Relaxed structures from a DFT study of Be on Zr's site in ZrO2 (Pca21)

They can include metastable forms and reference structures, such as a clean host or a free molecule. Learned potentials proposed many of the starting structures, and made any amorphous part.

A periodic cell (BeO64Zr31, charge -1, atomic moments summing to 0.9 μB), relaxed in r2SCAN:
96
Lattice="10.5722 0 0 5.2861 -10.1442 0 5.2861 0 -10.1948" pbc="T T T"
Zr 13.361 -6.237 -10.182
Zr 10.716 -3.872 -10.172
Zr 16.026 -3.882 -10.193
Zr 8.033 -1.149 -10.171
Zr 18.649 -6.274 -10.12
O 20.05 -9.929 -9.125
O 14.702 -9.984 -8.949
O 12.024 -5.271 -8.88
O 17.312 -5.264 -8.904
O 9.374 -4.896 -8.91
O 14.673 -4.876 -8.893
O 12.04 -0.185 -8.929
O 6.84 -0.257 -8.803
O 16.62 -7.94 -8.415
O 8.678 -7.25 -8.354
O 13.958 -7.286 -8.414
O 6.044 -2.871 -8.396
O 11.339 -2.879 -8.381
O 8.712 -2.241 -8.406
O 13.964 -2.164 -8.373
O 11.323 -7.985 -7.93
Zr 5.194 -1.099 -7.755
Zr 18.417 -8.973 -7.718
Zr 10.439 -1.195 -7.663
Zr 13.048 -8.957 -7.628
Zr 10.451 -6.273 -7.592
Zr 15.712 -6.273 -7.643
Zr 7.801 -3.888 -7.629
Zr 13.099 -3.879 -7.627
O 9.209 -9.948 -6.455
O 14.481 -9.995 -6.397
O 6.509 -5.267 -6.358
O 11.856 -0.218 -6.392
O 11.838 -5.278 -6.321
O 9.162 -4.898 -6.346
O 14.455 -4.903 -6.343
O 6.535 -0.229 -6.328
O 7.267 -7.975 -5.897
O 15.175 -7.299 -5.867
O 4.599 -2.199 -5.865
O 7.255 -2.903 -5.812
O 12.531 -2.893 -5.82
O 9.895 -2.217 -5.839
O 9.904 -7.223 -5.71
O 12.631 -8.05 -5.599
Zr 16.057 -9.004 -5.162
Zr 10.771 -8.964 -5.118
Zr 8.099 -6.291 -5.083
Zr 5.457 -3.874 -5.101
Zr 10.759 -3.902 -5.072
Zr 8.117 -1.188 -5.106
Zr 13.437 -1.189 -5.138
Zr 13.429 -6.275 -5.047
O 9.366 -9.975 -3.859
O 14.675 -9.962 -3.853
O 6.748 -5.263 -3.791
O 12.039 -5.285 -3.781
O 9.377 -4.897 -3.799
O 14.706 -4.925 -3.786
O 6.722 -0.222 -3.809
O 12.02 -0.227 -3.805
O 6.026 -7.934 -3.437
O 8.64 -7.291 -3.274
O 6.016 -2.87 -3.29
O 11.308 -2.917 -3.257
O 3.374 -2.246 -3.327
O 8.667 -2.206 -3.295
O 11.274 -7.982 -3.22
O 13.985 -7.267 -3.192
Zr 13.05 -8.974 -2.604
Zr 5.103 -1.191 -2.569
Zr 7.678 -8.95 -2.509
Zr 5.224 -6.325 -2.527
Zr 10.399 -6.277 -2.546
Zr 7.779 -3.872 -2.548
Zr 13.085 -3.922 -2.526
Zr 10.447 -1.183 -2.546
O 14.329 -10.058 -1.353
O 9.05 -9.978 -1.282
O 9.128 -4.9 -1.253
O 6.435 -0.172 -1.274
O 11.774 -5.27 -1.239
O 6.453 -5.19 -1.248
O 3.857 -5.062 -1.237
O 1.015 -0.046 -1.19
O 7.116 -7.725 -0.911
O 1.933 -2.863 -0.76
O 4.547 -2.239 -0.779
O 12.608 -7.973 -0.714
O 4.768 -7.695 -0.747
O 9.853 -7.292 -0.732
O 7.215 -2.873 -0.735
O 9.861 -2.232 -0.744
Be 15.487 -9.343 -0.384
Zr 10.738 -8.965 -0.008
Zr 8.091 -1.206 -0.003

A periodic cell (BeO64Zr31, charge -2), relaxed in r2SCAN:
96
Lattice="10.5722 0 0 5.2861 -10.1442 0 5.2861 0 -10.1948" pbc="T T T"
Zr 10.69 -3.824 -10.167
Be 9.947 -8.307 -9.334
O 14.608 -9.953 -8.955
O 19.9 -9.81 -8.982
O 11.948 -0.195 -8.961
O 17.285 -5.292 -8.886
O 12.01 -5.231 -8.885
O 9.347 -4.894 -8.887
O 14.639 -4.857 -8.894
O 6.761 -0.29 -8.832
O 13.894 -7.29 -8.461
O 11.21 -7.931 -8.361
O 16.558 -7.941 -8.395
O 8.724 -7.355 -8.438
O 5.979 -2.889 -8.369
O 11.304 -2.868 -8.364
O 8.668 -2.243 -8.401
O 13.929 -2.125 -8.373
Zr 12.975 -8.963 -7.695
Zr 18.289 -9.012 -7.678
Zr 15.665 -6.253 -7.651
Zr 10.36 -1.183 -7.698
Zr 5.138 -1.112 -7.722
Zr 10.449 -6.175 -7.597
Zr 7.739 -3.874 -7.637
Zr 13.076 -3.851 -7.632
O 9.134 -9.956 -6.402
O 14.392 -9.977 -6.428
O 11.779 -0.209 -6.432
O 6.452 -5.263 -6.345
O 11.78 -5.207 -6.33
O 9.111 -4.886 -6.349
O 14.4 -4.911 -6.344
O 6.456 -0.152 -6.348
O 7.212 -7.943 -5.908
O 15.118 -7.295 -5.883
O 9.867 -7.244 -5.854
O 4.584 -2.216 -5.856
O 9.869 -2.187 -5.857
O 12.504 -7.926 -5.827
O 7.218 -2.877 -5.833
O 12.509 -2.872 -5.815
Zr 16.007 -8.994 -5.182
Zr 10.718 -8.921 -5.101
Zr 8.072 -6.273 -5.082
Zr 8.082 -1.185 -5.112
Zr 13.409 -1.195 -5.126
Zr 13.428 -6.27 -5.016
Zr 5.421 -3.912 -5.05
Zr 10.729 -3.845 -5.05
O 14.653 -9.955 -3.889
O 11.986 -0.186 -3.914
O 9.361 -9.98 -3.847
O 12.026 -5.258 -3.795
O 6.786 -5.24 -3.783
O 9.389 -4.902 -3.807
O 14.677 -4.91 -3.775
O 6.719 -0.186 -3.826
O 6.009 -7.96 -3.457
O 8.717 -7.335 -3.39
O 8.674 -2.228 -3.352
O 11.311 -7.929 -3.308
O 6.008 -2.843 -3.292
O 3.362 -2.21 -3.301
O 13.997 -7.282 -3.193
O 11.302 -2.883 -3.246
Zr 7.706 -8.984 -2.582
Zr 13.06 -8.979 -2.559
Zr 10.399 -6.268 -2.559
Zr 5.12 -1.166 -2.568
Zr 7.767 -3.854 -2.55
Zr 13.098 -3.915 -2.536
Zr 10.434 -1.13 -2.524
Zr 5.28 -6.53 -2.235
O 14.295 -10.127 -1.426
O 1.365 -0.308 -1.392
O 9.139 -9.885 -1.284
O 11.773 -5.275 -1.263
O 9.118 -4.878 -1.268
O 6.435 -0.152 -1.286
O 7.102 -7.58 -1.181
O 6.456 -5.114 -1.222
O 3.861 -4.959 -1.234
O 4.539 -2.173 -0.765
O 12.465 -7.947 -0.747
O 9.819 -7.248 -0.749
O 1.969 -2.944 -0.683
O 7.193 -2.808 -0.741
O 9.876 -2.214 -0.723
O 4.536 -7.387 -0.514
Zr 10.693 -8.945 -0.032
Zr 13.349 -6.256 -0.006
Zr 8.042 -6.238 -0.033
Zr 10.743 -3.881 0
Zr 2.734 -1.129 -0.045
Zr 8.099 -1.143 -0.031

A periodic cell (BeO128Zr63, charge -2), relaxed in r2SCAN:
192
Lattice="0 10.1442 10.1948 0 10.1442 -10.1948 -10.5722 10.1442 0" pbc="T T T"
O -1.339 10.299 -8.89
O -3.851 15.033 -8.925
O -6.494 15.39 -8.927
O -9.1 20.011 -8.849
O -7.191 18.067 -8.355
O -1.96 13.073 -8.313
Zr -0.172 9.031 -7.734
Zr -2.78 11.298 -7.701
Zr -5.443 14.027 -7.656
Zr -8.1 16.408 -7.653
O -1.414 10.352 -6.356
O -4.075 15.03 -6.376
O -6.719 15.398 -6.369
O -9.375 20.126 -6.364
O -8.672 22.512 -5.885
O -0.709 7.961 -5.827
O -3.348 12.327 -5.809
O -5.992 13.024 -5.821
O -0.704 13.037 -5.825
O -8.633 17.404 -5.811
O -3.362 17.412 -5.839
O -5.994 18.11 -5.815
Zr -2.464 8.956 -5.117
Zr -5.112 11.324 -5.112
Zr -7.769 14.025 -5.088
Zr -2.488 14.025 -5.111
Zr -10.421 16.414 -5.107
Zr -5.127 16.403 -5.11
Zr -7.777 19.117 -5.123
Zr -10.416 21.476 -5.106
O -1.208 5.253 -3.809
O -3.857 9.955 -3.832
O -6.504 10.327 -3.825
O -1.216 10.329 -3.818
O -9.142 15.034 -3.814
O -3.857 15.034 -3.828
O -6.501 15.408 -3.824
O -1.21 15.388 -3.817
O -9.147 20.109 -3.827
O -3.866 20.087 -3.831
O -6.51 20.481 -3.834
O -9.143 25.181 -3.816
O -1.935 7.949 -3.275
O -4.576 12.331 -3.275
O -7.223 13.027 -3.254
O -1.933 13.019 -3.28
O -9.866 17.41 -3.276
O -4.588 17.404 -3.278
O -7.233 18.108 -3.282
O -1.922 18.06 -3.34
O -9.863 22.484 -3.281
O -7.233 23.17 -3.291
Zr -5.452 8.965 -2.556
Zr -0.165 8.958 -2.56
Zr -2.806 11.324 -2.565
Zr -5.452 14.029 -2.566
Zr -0.163 14.039 -2.554
Zr -8.091 16.405 -2.564
Zr -2.799 16.413 -2.555
Zr -5.456 19.106 -2.564
Zr -8.096 21.478 -2.56
Zr -0.153 3.868 -2.525
Zr -2.801 6.246 -2.549
Zr -8.146 11.302 -2.506
O -1.555 20.327 -1.391
O -1.429 5.258 -1.258
O -4.055 9.95 -1.281
O -1.428 10.33 -1.28
O -6.663 10.382 -1.269
O -4.07 15.019 -1.273
O -9.341 15.052 -1.273
O -6.697 15.425 -1.279
O -1.433 15.394 -1.273
O -9.369 20.106 -1.283
O -4.136 20.128 -1.283
O -6.741 20.472 -1.284
O -9.361 25.157 -1.268
O -3.351 7.261 -0.731
O -5.994 7.958 -0.744
O -0.71 7.955 -0.731
O -3.351 12.331 -0.733
O -8.699 12.377 -0.697
O -5.991 13.042 -0.722
O -0.716 13.019 -0.734
O -8.645 17.419 -0.74
O -3.36 17.413 -0.745
O -6.005 18.103 -0.728
O -0.698 18.07 -0.721
O -8.642 22.478 -0.728
O -3.342 22.467 -0.717
O -6.005 23.166 -0.749
O -8.604 27.485 -0.672
O -0.637 2.92 -0.637
Zr -2.45 3.848 0.015
Zr -5.129 6.26 -0.013
Zr -7.808 8.997 -0.02
Zr -2.485 8.959 -0.016
Zr -5.121 11.324 -0.017
Zr -2.483 14.033 -0.008
Zr -7.725 14.063 -0.002
Zr -10.408 16.4 -0.007
Zr -5.103 16.415 -0.016
Zr -7.777 19.107 -0.016
Zr -2.463 19.147 0.001
Zr -10.417 21.474 -0.015
Zr -5.145 21.474 -0.012
Zr -7.768 24.184 -0.012
Zr -10.405 26.548 0.015
Be -10.072 12.328 0.107
O -1.198 5.274 1.294
O -3.866 9.958 1.264
O -6.503 10.332 1.265
O -1.226 10.332 1.26
O -3.855 15.026 1.276
O -9.126 15.058 1.272
O -6.491 15.417 1.277
O -1.212 15.374 1.28
O -9.157 20.103 1.258
O -3.925 20.08 1.257
O -6.528 20.483 1.266
O -9.139 25.149 1.29
O -9.855 12.413 1.682
O -4.568 7.265 1.811
O -1.937 7.954 1.807
O -4.576 12.336 1.823
O -7.204 13.027 1.804
O -1.935 13.014 1.82
O -9.858 17.423 1.808
O -4.582 17.398 1.83
O -1.915 18.043 1.805
O -7.226 18.106 1.815
O -9.871 22.472 1.817
O -4.577 22.478 1.809
O -7.215 23.163 1.809
O -9.872 27.529 1.843
Zr -2.805 6.252 2.537
Zr -5.463 8.956 2.533
Zr -0.167 8.966 2.523
Zr -8.137 11.31 2.479
Zr -2.813 11.325 2.537
Zr -5.452 14.031 2.543
Zr -8.093 16.415 2.55
Zr -2.798 16.397 2.544
Zr -5.45 19.109 2.526
Zr -8.094 21.472 2.527
Zr -0.161 3.895 2.554
Zr -0.159 14.028 2.551
O -1.44 5.273 3.84
O -4.078 9.964 3.814
O -6.733 10.339 3.802
O -1.426 10.33 3.802
O -4.079 15.021 3.835
O -9.37 15.059 3.831
O -6.723 15.404 3.822
O -1.434 15.396 3.834
O -9.352 20.103 3.795
O -4.053 20.092 3.808
O -6.704 20.481 3.814
O -9.368 25.174 3.839
O -0.706 7.956 4.337
O -8.637 22.49 4.342
O -3.35 12.333 4.373
O -6.002 13.03 4.372
O -0.717 13.025 4.374
O -8.639 17.421 4.374
O -3.35 17.402 4.375
O -5.992 18.098 4.362
Zr -2.472 8.957 5.086
Zr -5.131 11.329 5.081
Zr -7.781 14.035 5.083
Zr -2.478 14.027 5.108
Zr -10.419 16.427 5.119
Zr -5.125 16.405 5.094
Zr -7.764 19.121 5.09
Zr -10.407 21.464 5.072
O -1.215 10.344 6.334
O -9.15 20.142 6.321
O -3.855 15.033 6.376
O -6.5 15.404 6.369
O -4.593 12.338 6.902
O -9.863 17.419 6.937
O -4.575 17.407 6.92
O -7.217 18.098 6.907
O -9.862 22.493 6.894
O -1.935 13.034 6.956
Zr -2.8 11.302 7.642
Zr -5.446 14.036 7.631
Zr -0.153 9.02 7.705
Zr -8.101 16.417 7.654
O -9.191 19.943 8.821
O -4.074 15.028 8.918
O -6.71 15.397 8.915

A periodic cell (BeO128Zr63), relaxed in r2SCAN:
192
Lattice="0 10.1442 10.1948 0 10.1442 -10.1948 -10.5722 10.1442 0" pbc="T T T"
O -1.16 10.431 -8.971
O -3.915 15.068 -8.881
O -6.521 15.41 -8.908
O -1.908 13.047 -8.397
O -7.252 18.124 -8.347
Zr -0.158 8.99 -7.703
Zr -2.774 11.321 -7.685
Zr -5.475 14.034 -7.632
Zr -8.098 16.409 -7.643
O -1.411 10.335 -6.394
O -4.09 15.033 -6.356
O -6.733 15.383 -6.356
O -9.333 20.072 -6.39
O -0.703 7.959 -5.839
O -3.352 12.332 -5.847
O -5.997 13.011 -5.827
O -0.717 13.042 -5.773
O -8.633 17.387 -5.797
O -3.368 17.41 -5.821
O -6.001 18.092 -5.824
O -8.603 22.452 -5.75
Zr -2.467 8.956 -5.122
Zr -5.112 11.316 -5.114
Zr -7.773 13.997 -5.09
Zr -2.502 14.024 -5.086
Zr -10.419 16.415 -5.109
Zr -5.139 16.395 -5.087
Zr -7.769 19.102 -5.113
Zr -10.397 21.468 -5.127
O -1.177 5.241 -3.786
O -3.861 9.943 -3.835
O -6.51 10.31 -3.838
O -1.221 10.319 -3.84
O -9.146 15.009 -3.807
O -3.871 15.022 -3.806
O -6.513 15.389 -3.809
O -1.216 15.375 -3.809
O -9.156 20.085 -3.834
O -3.862 20.075 -3.83
O -6.505 20.471 -3.825
O -9.137 25.169 -3.799
O -1.934 7.914 -3.3
O -4.58 12.319 -3.282
O -7.216 12.996 -3.275
O -1.953 13.012 -3.26
O -9.859 17.392 -3.273
O -4.591 17.397 -3.265
O -1.917 18.045 -3.344
O -7.227 18.094 -3.271
O -9.88 22.456 -3.263
O -7.217 23.165 -3.255
Zr -0.069 3.851 -2.613
Zr -5.445 8.949 -2.569
Zr -0.172 8.947 -2.578
Zr -8.126 11.229 -2.591
Zr -2.809 11.313 -2.559
Zr -5.474 14.008 -2.551
Zr -8.09 16.409 -2.553
Zr -2.801 16.402 -2.556
Zr -5.45 19.107 -2.553
Zr -8.1 21.46 -2.567
Zr -2.775 6.222 -2.511
Zr -0.167 14.014 -2.548
O -1.552 20.307 -1.407
O -4.057 9.927 -1.278
O -1.43 10.294 -1.286
O -6.667 10.376 -1.281
O -9.358 14.999 -1.254
O -4.088 15.01 -1.254
O -6.712 15.414 -1.263
O -1.44 15.387 -1.264
O -9.373 20.072 -1.284
O -4.124 20.135 -1.273
O -6.739 20.467 -1.276
O -9.367 25.144 -1.262
O -1.408 4.949 -1.225
O -0.756 7.853 -0.786
O -8.786 12.378 -0.76
O -3.335 7.213 -0.702
O -6.008 7.974 -0.747
O -3.389 12.333 -0.737
O -6.102 12.998 -0.719
O -0.733 13.003 -0.727
O -8.648 17.381 -0.716
O -3.354 17.422 -0.746
O -6.002 18.093 -0.724
O -0.693 18.068 -0.715
O -8.635 22.464 -0.728
O -3.22 22.481 -0.723
O -5.968 23.166 -0.726
O -8.601 27.487 -0.666
O -10.264 12.333 -0.571
Zr -5.176 6.288 -0.005
Zr -7.817 9.013 -0.034
Zr -2.495 8.951 -0.014
Zr -5.132 11.311 -0.018
Zr -2.492 14.028 -0.001
Zr -7.754 14.096 0.029
Zr -10.422 16.365 0.01
Zr -5.105 16.409 -0.011
Zr -7.769 19.088 -0.016
Zr -2.454 19.128 -0.024
Zr -10.41 21.462 -0.022
Zr -5.119 21.473 -0.006
Zr -7.776 24.171 -0.007
Zr -10.4 26.533 0.001
Zr -2.633 3.922 0.115
Be -10.386 11.311 0.825
O -9.209 10.083 1.206
O -1.223 10.317 1.245
O -9.144 20.095 1.248
O -1.258 5.282 1.294
O -3.874 9.962 1.261
O -6.526 10.338 1.269
O -9.172 15.007 1.307
O -3.858 15.035 1.292
O -6.513 15.414 1.277
O -1.218 15.404 1.293
O -3.839 20.117 1.269
O -6.482 20.469 1.26
O -9.145 25.155 1.295
O -4.596 7.285 1.817
O -1.948 7.965 1.814
O -4.595 12.339 1.821
O -7.247 13.047 1.833
O -1.94 13.02 1.822
O -9.868 17.397 1.797
O -4.564 17.408 1.814
O -7.226 18.102 1.838
O -1.925 18.134 1.835
O -9.869 22.468 1.809
O -4.529 22.53 1.776
O -7.206 23.155 1.806
O -9.861 27.559 1.829
O -9.918 12.278 2.059
Zr -5.471 8.97 2.542
Zr -0.163 8.957 2.517
Zr -2.815 11.326 2.533
Zr -0.16 14.025 2.549
Zr -2.792 16.412 2.549
Zr -5.43 19.102 2.532
Zr -8.088 21.459 2.515
Zr -0.176 3.907 2.593
Zr -2.817 6.291 2.576
Zr -8.086 11.334 2.555
Zr -5.446 14.037 2.56
Zr -8.098 16.404 2.565
O -1.449 5.254 3.844
O -4.069 9.963 3.814
O -6.704 10.335 3.828
O -1.418 10.325 3.785
O -4.065 15.026 3.845
O -6.712 15.406 3.832
O -1.437 15.399 3.848
O -9.342 20.085 3.772
O -4.051 20.101 3.807
O -6.696 20.472 3.805
O -9.373 25.173 3.839
O -9.363 15.035 3.858
O -0.708 7.939 4.327
O -8.632 22.473 4.314
O -3.336 12.328 4.378
O -5.984 13.027 4.375
O -0.706 13.027 4.372
O -8.643 17.403 4.368
O -3.349 17.407 4.367
O -5.973 18.089 4.362
Zr -10.405 21.446 5.037
Zr -2.465 8.957 5.084
Zr -5.119 11.324 5.094
Zr -7.762 14.034 5.114
Zr -2.463 14.015 5.117
Zr -10.423 16.414 5.135
Zr -5.109 16.397 5.11
Zr -7.751 19.094 5.061
O -1.207 10.328 6.319
O -9.155 20.101 6.281
O -3.819 15.022 6.406
O -6.481 15.39 6.379
O -9.808 22.47 6.827
O -4.562 12.337 6.912
O -9.862 17.401 6.941
O -4.542 17.381 6.949
O -7.198 18.077 6.887
O -1.852 12.996 6.962
Zr -2.781 11.293 7.622
Zr -5.442 14.022 7.643
Zr -0.156 9.002 7.686
Zr -8.098 16.414 7.662
O -9.164 19.91 8.77
O -6.723 15.386 8.927
O -4.107 15.039 8.954

A periodic cell (BeO128Zr63, charge +2), relaxed in r2SCAN:
192
Lattice="0 10.1442 10.1948 0 10.1442 -10.1948 -10.5722 10.1442 0" pbc="T T T"
O -1.043 10.328 -9.112
O -3.895 15.055 -8.872
O -6.505 15.391 -8.912
O -9.05 20.13 -8.851
O -1.717 12.976 -8.424
O -7.2 18.078 -8.367
Zr -0.096 9.025 -7.729
Zr -2.758 11.328 -7.708
Zr -5.463 14.032 -7.624
Zr -8.093 16.397 -7.644
O -1.39 10.357 -6.447
O -6.729 15.38 -6.357
O -4.082 15.043 -6.343
O -9.294 20.078 -6.336
O -8.741 22.575 -6.043
O -3.352 12.341 -5.897
O -0.697 7.98 -5.84
O -6.001 13.005 -5.835
O -8.634 17.38 -5.807
O -3.375 17.431 -5.827
O -6.003 18.08 -5.813
O -0.764 13.106 -5.667
Zr -2.465 8.954 -5.141
Zr -5.112 11.308 -5.118
Zr -7.786 14.006 -5.098
Zr -10.429 16.426 -5.11
Zr -5.141 16.392 -5.072
Zr -7.783 19.078 -5.084
Zr -10.467 21.446 -5.137
Zr -2.536 14.015 -5.045
O -1.233 10.332 -3.863
O -1.182 5.253 -3.778
O -3.862 9.945 -3.839
O -6.512 10.329 -3.825
O -9.15 15.018 -3.803
O -3.882 15.041 -3.782
O -6.523 15.387 -3.806
O -1.224 15.402 -3.794
O -9.168 20.123 -3.828
O -3.868 20.1 -3.832
O -6.51 20.477 -3.822
O -9.126 25.2 -3.784
O -9.841 22.502 -3.358
O -1.933 7.925 -3.312
O -4.573 12.345 -3.318
O -7.237 12.991 -3.285
O -9.85 17.415 -3.282
O -4.59 17.409 -3.258
O -7.233 18.103 -3.25
O -1.937 18.088 -3.302
O -7.211 23.154 -3.348
O -1.969 13.019 -3.224
Zr -0.072 3.862 -2.6
Zr -5.464 8.942 -2.568
Zr -0.175 8.952 -2.575
Zr -8.141 11.285 -2.563
Zr -2.832 11.313 -2.552
Zr -5.481 14.014 -2.552
Zr -0.172 14.014 -2.557
Zr -5.45 19.113 -2.551
Zr -8.096 21.47 -2.565
Zr -2.77 6.231 -2.508
Zr -8.099 16.41 -2.542
Zr -2.809 16.409 -2.533
O -4.105 9.947 -1.275
O -6.785 10.327 -1.264
O -1.445 10.29 -1.294
O -9.369 15.043 -1.251
O -6.714 15.415 -1.256
O -1.45 15.38 -1.255
O -9.373 20.084 -1.28
O -4.073 20.124 -1.281
O -6.722 20.475 -1.275
O -9.379 25.166 -1.258
O -1.418 4.952 -1.207
O -4.103 15.002 -1.247
O -6.021 7.943 -0.758
O -0.756 7.85 -0.797
O -8.889 12.463 -0.793
O -6.154 12.96 -0.776
O -0.735 18.053 -0.766
O -8.644 22.482 -0.762
O -5.974 23.147 -0.761
O -3.34 7.224 -0.706
O -3.409 12.336 -0.738
O -10.371 12.443 -0.672
O -0.733 12.993 -0.747
O -8.648 17.388 -0.689
O -3.364 17.397 -0.716
O -5.996 18.101 -0.717
O -3.215 22.491 -0.742
O -8.654 27.552 -0.732
Be -0.184 0.657 -0.352
Zr -5.174 6.274 -0.015
Zr -7.83 8.972 0.004
Zr -2.494 8.954 -0.009
Zr -5.136 11.328 -0.019
Zr -2.498 14.024 -0.005
Zr -7.763 14.107 0.028
Zr -10.43 16.376 0.015
Zr -5.117 16.404 -0.002
Zr -7.76 19.098 -0.013
Zr -2.451 19.099 -0.006
Zr -10.409 21.467 -0.015
Zr -5.101 21.468 -0.017
Zr -7.777 24.165 -0.001
Zr -10.428 26.532 -0.002
Zr -2.615 3.908 0.133
O -1.203 10.32 1.25
O -1.296 5.318 1.312
O -3.839 9.965 1.268
O -6.429 10.263 1.262
O -9.222 14.949 1.334
O -3.87 15.027 1.294
O -6.542 15.393 1.29
O -1.222 15.401 1.293
O -9.131 20.093 1.27
O -3.813 20.127 1.266
O -6.456 20.473 1.264
O -9.142 25.163 1.287
O -7.242 12.965 1.737
O -4.451 22.571 1.726
O -4.569 7.268 1.797
O -1.934 7.98 1.822
O -4.596 12.34 1.809
O -1.933 13.015 1.806
O -9.877 17.383 1.821
O -4.568 17.407 1.823
O -7.221 18.104 1.842
O -1.917 18.128 1.826
O -9.849 22.481 1.796
O -7.175 23.135 1.789
O -9.841 27.573 1.793
Zr -0.156 8.971 2.537
Zr -7.908 11.186 2.491
Zr -2.803 11.332 2.533
Zr -0.158 14.025 2.548
Zr -2.789 16.409 2.537
Zr -5.424 19.103 2.54
Zr -8.08 21.464 2.525
Zr -2.833 6.317 2.57
Zr -5.411 8.92 2.565
Zr -5.455 14.028 2.555
Zr -8.115 16.427 2.559
Zr -0.258 4.042 2.682
O -9.623 12.371 2.961
O -4.06 9.973 3.825
O -6.674 10.304 3.846
O -1.419 10.334 3.794
O -4.078 15.017 3.845
O -6.699 15.441 3.832
O -1.442 15.403 3.849
O -9.34 20.092 3.817
O -4.031 20.103 3.795
O -6.69 20.476 3.81
O -9.379 25.173 3.839
O -1.444 5.286 3.857
O -9.349 15.067 3.893
O -6.09 12.991 4.33
O -8.643 22.479 4.311
O -0.71 7.957 4.358
O -3.373 12.353 4.367
O -0.724 13.015 4.354
O -8.632 17.42 4.372
O -3.344 17.405 4.36
O -5.968 18.114 4.381
Zr -2.476 8.972 5.085
Zr -5.117 11.332 5.102
Zr -2.469 14.028 5.115
Zr -7.72 14.174 5.135
Zr -5.082 16.425 5.103
Zr -7.747 19.112 5.078
Zr -10.408 21.466 5.053
Zr -10.418 16.445 5.161
O -1.213 10.328 6.338
O -3.823 15.03 6.408
O -6.485 15.405 6.369
O -9.145 20.079 6.38
O -9.821 22.484 6.81
O -4.549 12.351 6.905
O -1.855 12.999 6.947
O -9.857 17.414 6.934
O -4.546 17.387 6.945
O -7.211 18.083 6.895
Zr -0.162 8.973 7.637
Zr -2.784 11.316 7.611
Zr -5.436 14.023 7.646
Zr -8.093 16.42 7.679
O -1.447 10.301 8.865
O -6.733 15.377 8.923
O -4.104 15.031 8.958
O -9.476 20.135 8.993
